Crystal record: Ta4InC2P (P-6m2)

The starting structure is a calculated one from the Open Quantum Materials Database.

Structure relaxed by r2SCAN in our DFT code. Relaxed separately: the hybrid HSE06 (our DFT code) and PBEsol (our DFT code).

Computing times, on virtual CPUs of a shared AMD EPYC server
Method | k-points | One run
r2SCAN (our DFT code) | 14×14×3 | 46 s on 1 CPU
PBEsol (our DFT code) | 14×14×3 | 35 s on 1 CPU
MS-B86bl (VASP) | 14×14×3 | not given
LAK (VASP) | 14×14×3 | not given
HSE06 (our DFT code) | 11×11×3 | 76 s on 6 CPUs
HSEsol (our DFT code) | 11×11×3 | 56 s on 6 CPUs
One run is the wall time to compute the 8-atom cell from scratch, at fixed geometry with those k-points, plus any analysis of its bands, orbitals and charges, which differs between methods.

The formation energy's elemental references include diamond-cubic C and orthorhombic P. The resistivity is only the part that phonons cause in a perfect, ordered crystal, by the Boltzmann equation with harmonic phonons and no thermal expansion. In tests, half of 74 compounds measured 1.1 to 2 times r2SCAN's value, or 1.2 to 2.1 times PBEsol's, in part from their defects. A quarter measured more, carbides often several times as much, and a few about a third less than was computed. Spin-orbit coupling is left out, and can matter with Ta: in tests with Ta, W, Re, Ir and Pt, leaving it out put the resistivity 4 to 36% low. The mean over directions is the inverse of the mean conductivity, and is near a polycrystal's value. HSE06 tends to make a metal's bands too wide and its moments too large, so a GGA is often nearer to measurement.

The crystal is hexagonal (P-6m2). Its primitive cell in extended XYZ format, in Å:
8
Lattice="3.2358 0 0 -1.6179 2.8023 0 0 0 12.8529" pbc="T T T"
C 1.618 0.934 3.489
C 1.618 0.934 9.364
P 0 1.868 6.426
In 0 0 0
Ta 0 0 4.704
Ta 0 0 8.149
Ta 0 1.868 2.38
Ta 0 1.868 10.473

Property | r2SCAN | HSE06 | PBEsol
Formation energy (eV/atom) | −0.677 | −0.714 | −0.662
Volume per atom (Å³) | 14.57 | 14.46 | 14.31
Resistivity from phonons at 300 K (mean over directions), in μΩ cm | 23.8 | n/a | 23.4
Bulk modulus (GPa) | n/a | 213 | 208

It has no band gap in r2SCAN, and the states at the Fermi level are mainly Ta d. It has none in HSE06 or HSEsol either.

At 0 K, r2SCAN finds no imaginary vibration in a supercell of 400 atoms.